Relaxed structures: In2GaAlN4

The Ga and In atoms of In2GaAlN4 were arranged in different patterns on the sites that they share. All patterns used one cell of 16 atoms with 6 of these sites, and the atoms and the lattice relaxed.

In2GaAlN4 (I-42m), relaxed in PBE (VASP):
{"group": "I-42m", "cell": {"a": 4.736, "c": 9.599}, "sites": [["Al", "2b", 0, 0, 0.5], ["Ga", "2a", 0, 0, 0], ["In", "4d", 0, 0.5, 0.25], ["N", "8i", 0.2431, 0.2431, 0.3927]]}

In2GaAlN4 (Ama2), relaxed in PBE (VASP):
{"group": "Ama2", "cell": {"a": 6.752, "b": 6.767, "c": 9.44}, "sites": [["Al", "4b", 0.25, 0.2532, 0.2505], ["Ga", "4a", 0, 0, 0.999], ["In", "4a", 0, 0, 0.4989], ["In", "4b", 0.25, 0.2503, 0.7499], ["N", "4b", 0.25, 0.0249, 0.1221], ["N", "4b", 0.25, 0.4771, 0.1349], ["N", "8c", 0.0239, 0.2651, 0.3724]]}

In2GaAlN4 (Aem2), relaxed in PBE (VASP):
{"group": "Aem2", "cell": {"a": 6.772, "b": 6.736, "c": 9.413}, "sites": [["Al", "4c", 0.2588, 0.25, 0.25], ["Ga", "4b", 0.5, 0, 0.0015], ["In", "4a", 0, 0, 0.0006], ["In", "4c", 0.261, 0.25, 0.7505], ["N", "4c", 0.0229, 0.25, 0.3581], ["N", "4c", 0.4748, 0.25, 0.384], ["N", "8d", 0.2683, 0.024, 0.1277]]}
